Relaxed structures: YAs

In YAs, a fraction x of the Y atoms was replaced by La. Every composition used one cell of 8 atoms with 4 of these sites, and the atoms and the lattice relaxed.

LaY3As4 (Pm-3m), relaxed in LDA (CP2K):
{"group": "Pm-3m", "cell": {"a": 5.8}, "sites": [["As", "1b", 0.5, 0.5, 0.5], ["As", "3d", 0, 0, 0.5], ["La", "1a", 0, 0, 0], ["Y", "3c", 0, 0.5, 0.5]]}

La3YAs4 (Pm-3m), relaxed in PBEsol (VASP):
{"group": "Pm-3m", "cell": {"a": 6.029}, "sites": [["As", "1a", 0, 0, 0], ["As", "3c", 0, 0.5, 0.5], ["La", "3d", 0, 0, 0.5], ["Y", "1b", 0.5, 0.5, 0.5]]}

La3YAs4 (Pm-3m), relaxed in LDA (CP2K):
{"group": "Pm-3m", "cell": {"a": 5.991}, "sites": [["As", "1a", 0, 0, 0], ["As", "3c", 0, 0.5, 0.5], ["La", "3d", 0, 0, 0.5], ["Y", "1b", 0.5, 0.5, 0.5]]}
